Relaxed structures: GaAl2N3

The Al and Ga atoms of GaAl2N3 were arranged in different patterns on the sites that they share. All patterns used one cell of 12 atoms with 6 of these sites, and the atoms and the lattice relaxed.

GaAl2N3 (Cm), Cm order with 44% unlike pairs, relaxed in PBEsol (VASP):
{"group": "Cm", "cell": {"a": 11.485, "b": 3.135, "c": 7.421, "beta": 104.8}, "sites": [["Al", "2a", 0.1122, 0, 0.2207], ["Al", "2a", 0.2221, 0.5, 0.9445], ["Al", "2a", 0.2773, 0.5, 0.557], ["Al", "2a", 0.4431, 0, 0.8892], ["Ga", "2a", 0.0566, 0, 0.6119], ["Ga", "2a", 0.3892, 0, 0.2762], ["N", "2a", 0.0186, 0.5, 0.1487], ["N", "2a", 0.071, 0.5, 0.7689], ["N", "2a", 0.1846, 0, 0.4813], ["N", "2a", 0.2353, 0, 0.0908], ["N", "2a", 0.3479, 0.5, 0.8187], ["N", "2a", 0.4019, 0.5, 0.432]]}

GaAl2N3 (Cm), Cm order with 50% unlike pairs, relaxed in PBEsol (VASP):
{"group": "Cm", "cell": {"a": 11.483, "b": 3.136, "c": 7.419, "beta": 104.83}, "sites": [["Al", "2a", 0.2219, 0.5, 0.9451], ["Al", "2a", 0.2776, 0.5, 0.5579], ["Al", "2a", 0.3866, 0, 0.2793], ["Al", "2a", 0.4409, 0, 0.8907], ["Ga", "2a", 0.0541, 0, 0.6135], ["Ga", "2a", 0.1102, 0, 0.2217], ["N", "2a", 0.0098, 0.5, 0.151], ["N", "2a", 0.0693, 0.5, 0.7718], ["N", "2a", 0.1849, 0, 0.4886], ["N", "2a", 0.2393, 0, 0.0928], ["N", "2a", 0.347, 0.5, 0.8185], ["N", "2a", 0.3999, 0.5, 0.4268]]}

GaAl2N3 (Cm), Cm order with 39% unlike pairs, relaxed in PBEsol (VASP):
{"group": "Cm", "cell": {"a": 11.481, "b": 3.136, "c": 7.419, "beta": 104.79}, "sites": [["Al", "2a", 0.0537, 0, 0.6151], ["Al", "2a", 0.221, 0.5, 0.9429], ["Al", "2a", 0.2753, 0.5, 0.5596], ["Al", "2a", 0.4423, 0, 0.8877], ["Ga", "2a", 0.1112, 0, 0.2232], ["Ga", "2a", 0.3879, 0, 0.28], ["N", "2a", 0.013, 0.5, 0.1469], ["N", "2a", 0.0695, 0.5, 0.7639], ["N", "2a", 0.181, 0, 0.492], ["N", "2a", 0.2366, 0, 0.0893], ["N", "2a", 0.3478, 0.5, 0.8193], ["N", "2a", 0.4023, 0.5, 0.438]]}
